Relaxed structures: HgSnSe3

A uniaxial stress strained HgSnSe3 along [11-20]. Positive strain is tensile. The atoms and the rest of the lattice relaxed, so that the only stress is the imposed one.

HgSnSe3 (P3m1), +1.2% uniaxial strain along [11-20], relaxed in PBE+D3(BJ) (VASP):
{"group": "Cm", "cell": {"a": 6.873, "b": 4.032, "c": 9.127, "beta": 90.66}, "sites": [["Hg", "2a", 0.1691, 0.5, 0.79], ["Se", "2a", 0.1699, 0.5, 0.3587], ["Se", "2a", 0.3324, 0, 0.648], ["Se", "2a", 0.4945, 0.5, 0.01], ["Sn", "2a", 0.3341, 0, 0.1932]]}

HgSnSe3 (P3m1), +2.4% uniaxial strain along [11-20], relaxed in PBE+D3(BJ) (VASP):
{"group": "Cm", "cell": {"a": 6.851, "b": 4.08, "c": 9.094, "beta": 91.55}, "sites": [["Hg", "2a", 0.3279, 0, 0.2113], ["Se", "2a", 0.0132, 0, 0.9894], ["Se", "2a", 0.1677, 0.5, 0.3519], ["Se", "2a", 0.3262, 0, 0.641], ["Sn", "2a", 0.165, 0.5, 0.8064]]}

HgSnSe3 (P3m1), +3.6% uniaxial strain along [11-20], relaxed in PBE+D3(BJ) (VASP):
{"group": "Cm", "cell": {"a": 6.829, "b": 4.127, "c": 9.056, "beta": 92.08}, "sites": [["Hg", "2a", 0.1722, 0.5, 0.7872], ["Se", "2a", 0.1782, 0.5, 0.3595], ["Se", "2a", 0.3287, 0, 0.6481], ["Se", "2a", 0.4843, 0.5, 0.0113], ["Sn", "2a", 0.3365, 0, 0.194]]}

HgSnSe3 (P3m1), +3.6% uniaxial strain along [11-20], other dimensions held, relaxed in PBE+D3(BJ) (VASP):
{"group": "Cm", "cell": {"a": 6.9, "b": 4.127, "c": 9.166, "beta": 90.0}, "sites": [["Hg", "2a", 0.1752, 0.5, 0.2131], ["Se", "2a", 0.1649, 0.5, 0.6449], ["Se", "2a", 0.3373, 0, 0.3466], ["Se", "2a", 0.4921, 0.5, 0.9874], ["Sn", "2a", 0.3306, 0, 0.8079]]}
